Relaxed structures: TiNb3C2N2

Biaxial strain was applied to TiNb3C2N2 in the (0001) plane. Positive strain is tensile. The atoms and the rest of the lattice relaxed, so that the only stress is the imposed one.

TiNb3C2N2 (P3m1), -0.5% biaxial strain in the (0001) plane, relaxed in r2SCAN (VASP):
{"group": "P3m1", "cell": {"a": 2.982, "c": 22.628}, "sites": [["C", "1c", "2/3", "1/3", 0.1225], ["C", "1c", "2/3", "1/3", 0.2506], ["C", "1c", "2/3", "1/3", 0.3734], ["C", "1c", "2/3", "1/3", 0.8771], ["N", "1c", "2/3", "1/3", 0.0033], ["N", "1c", "2/3", "1/3", 0.4998], ["N", "1c", "2/3", "1/3", 0.6243], ["N", "1c", "2/3", "1/3", 0.7492], ["Nb", "1a", 0, 0, 0.1876], ["Nb", "1a", 0, 0, 0.4334], ["Nb", "1a", 0, 0, 0.5609], ["Nb", "1a", 0, 0, 0.6875], ["Nb", "1a", 0, 0, 0.8149], ["Nb", "1a", 0, 0, 0.9405], ["Ti", "1a", 0, 0, 0.0649], ["Ti", "1a", 0, 0, 0.3103]]}

TiNb3C2N2 (P3m1), -0.5% biaxial strain in the (0001) plane, relaxed in PBE (VASP):
{"group": "P3m1", "cell": {"a": 2.986, "c": 22.685}, "sites": [["C", "1c", "2/3", "1/3", 0.1228], ["C", "1c", "2/3", "1/3", 0.2506], ["C", "1c", "2/3", "1/3", 0.3736], ["C", "1c", "2/3", "1/3", 0.8769], ["N", "1c", "2/3", "1/3", 0.0028], ["N", "1c", "2/3", "1/3", 0.4999], ["N", "1c", "2/3", "1/3", 0.6243], ["N", "1c", "2/3", "1/3", 0.7492], ["Nb", "1a", 0, 0, 0.1875], ["Nb", "1a", 0, 0, 0.4335], ["Nb", "1a", 0, 0, 0.561], ["Nb", "1a", 0, 0, 0.6876], ["Nb", "1a", 0, 0, 0.8148], ["Nb", "1a", 0, 0, 0.9406], ["Ti", "1a", 0, 0, 0.0647], ["Ti", "1a", 0, 0, 0.3103]]}

TiNb3C2N2 (P3m1), +0.5% biaxial strain in the (0001) plane, relaxed in r2SCAN (VASP):
{"group": "P3m1", "cell": {"a": 3.012, "c": 22.56}, "sites": [["C", "1c", "2/3", "1/3", 0.1225], ["C", "1c", "2/3", "1/3", 0.2505], ["C", "1c", "2/3", "1/3", 0.3735], ["C", "1c", "2/3", "1/3", 0.877], ["N", "1c", "2/3", "1/3", 0.0031], ["N", "1c", "2/3", "1/3", 0.4999], ["N", "1c", "2/3", "1/3", 0.6243], ["N", "1c", "2/3", "1/3", 0.7491], ["Nb", "1a", 0, 0, 0.1875], ["Nb", "1a", 0, 0, 0.4333], ["Nb", "1a", 0, 0, 0.5609], ["Nb", "1a", 0, 0, 0.6876], ["Nb", "1a", 0, 0, 0.8149], ["Nb", "1a", 0, 0, 0.9405], ["Ti", "1a", 0, 0, 0.065], ["Ti", "1a", 0, 0, 0.3102]]}

TiNb3C2N2 (P3m1), +0.5% biaxial strain in the (0001) plane, relaxed in PBE (VASP):
{"group": "P3m1", "cell": {"a": 3.016, "c": 22.617}, "sites": [["C", "1c", "2/3", "1/3", 0.1228], ["C", "1c", "2/3", "1/3", 0.2505], ["C", "1c", "2/3", "1/3", 0.3738], ["C", "1c", "2/3", "1/3", 0.8768], ["N", "1c", "2/3", "1/3", 0.0027], ["N", "1c", "2/3", "1/3", 0.5], ["N", "1c", "2/3", "1/3", 0.6243], ["N", "1c", "2/3", "1/3", 0.7491], ["Nb", "1a", 0, 0, 0.1875], ["Nb", "1a", 0, 0, 0.4334], ["Nb", "1a", 0, 0, 0.561], ["Nb", "1a", 0, 0, 0.6876], ["Nb", "1a", 0, 0, 0.8148], ["Nb", "1a", 0, 0, 0.9406], ["Ti", "1a", 0, 0, 0.0648], ["Ti", "1a", 0, 0, 0.3102]]}

TiNb3C2N2 (P3m1), +1% biaxial strain in the (0001) plane, relaxed in r2SCAN (VASP):
{"group": "P3m1", "cell": {"a": 3.027, "c": 22.527}, "sites": [["C", "1c", "2/3", "1/3", 0.1226], ["C", "1c", "2/3", "1/3", 0.2505], ["C", "1c", "2/3", "1/3", 0.3736], ["C", "1c", "2/3", "1/3", 0.877], ["N", "1c", "2/3", "1/3", 0.0031], ["N", "1c", "2/3", "1/3", 0.5], ["N", "1c", "2/3", "1/3", 0.6243], ["N", "1c", "2/3", "1/3", 0.749], ["Nb", "1a", 0, 0, 0.1875], ["Nb", "1a", 0, 0, 0.4333], ["Nb", "1a", 0, 0, 0.5609], ["Nb", "1a", 0, 0, 0.6876], ["Nb", "1a", 0, 0, 0.815], ["Nb", "1a", 0, 0, 0.9405], ["Ti", "1a", 0, 0, 0.065], ["Ti", "1a", 0, 0, 0.3101]]}

TiNb3C2N2 (P3m1), +1% biaxial strain in the (0001) plane, relaxed in PBE (VASP):
{"group": "P3m1", "cell": {"a": 3.031, "c": 22.584}, "sites": [["C", "1c", "2/3", "1/3", 0.1229], ["C", "1c", "2/3", "1/3", 0.2505], ["C", "1c", "2/3", "1/3", 0.3738], ["C", "1c", "2/3", "1/3", 0.8768], ["N", "1c", "2/3", "1/3", 0.0026], ["N", "1c", "2/3", "1/3", 0.5001], ["N", "1c", "2/3", "1/3", 0.6243], ["N", "1c", "2/3", "1/3", 0.7491], ["Nb", "1a", 0, 0, 0.1875], ["Nb", "1a", 0, 0, 0.4334], ["Nb", "1a", 0, 0, 0.5609], ["Nb", "1a", 0, 0, 0.6876], ["Nb", "1a", 0, 0, 0.8148], ["Nb", "1a", 0, 0, 0.9406], ["Ti", "1a", 0, 0, 0.0649], ["Ti", "1a", 0, 0, 0.3102]]}

TiNb3C2N2 (P3m1), +1% biaxial strain in the (0001) plane, other dimensions held, relaxed in r2SCAN (VASP):
{"group": "P3m1", "cell": {"a": 3.027, "c": 22.593}, "sites": [["C", "1c", "2/3", "1/3", 0.1226], ["C", "1c", "2/3", "1/3", 0.2505], ["C", "1c", "2/3", "1/3", 0.3737], ["C", "1c", "2/3", "1/3", 0.8769], ["N", "1c", "2/3", "1/3", 0.003], ["N", "1c", "2/3", "1/3", 0.5], ["N", "1c", "2/3", "1/3", 0.6243], ["N", "1c", "2/3", "1/3", 0.749], ["Nb", "1a", 0, 0, 0.1875], ["Nb", "1a", 0, 0, 0.4333], ["Nb", "1a", 0, 0, 0.5609], ["Nb", "1a", 0, 0, 0.6876], ["Nb", "1a", 0, 0, 0.815], ["Nb", "1a", 0, 0, 0.9405], ["Ti", "1a", 0, 0, 0.065], ["Ti", "1a", 0, 0, 0.3102]]}

TiNb3C2N2 (P3m1), +1% biaxial strain in the (0001) plane, other dimensions held, relaxed in PBE (VASP):
{"group": "P3m1", "cell": {"a": 3.031, "c": 22.651}, "sites": [["C", "1c", "2/3", "1/3", 0.1229], ["C", "1c", "2/3", "1/3", 0.2505], ["C", "1c", "2/3", "1/3", 0.3739], ["C", "1c", "2/3", "1/3", 0.8768], ["N", "1c", "2/3", "1/3", 0.0025], ["N", "1c", "2/3", "1/3", 0.5001], ["N", "1c", "2/3", "1/3", 0.6244], ["N", "1c", "2/3", "1/3", 0.749], ["Nb", "1a", 0, 0, 0.1875], ["Nb", "1a", 0, 0, 0.4334], ["Nb", "1a", 0, 0, 0.561], ["Nb", "1a", 0, 0, 0.6876], ["Nb", "1a", 0, 0, 0.8148], ["Nb", "1a", 0, 0, 0.9405], ["Ti", "1a", 0, 0, 0.0649], ["Ti", "1a", 0, 0, 0.3102]]}
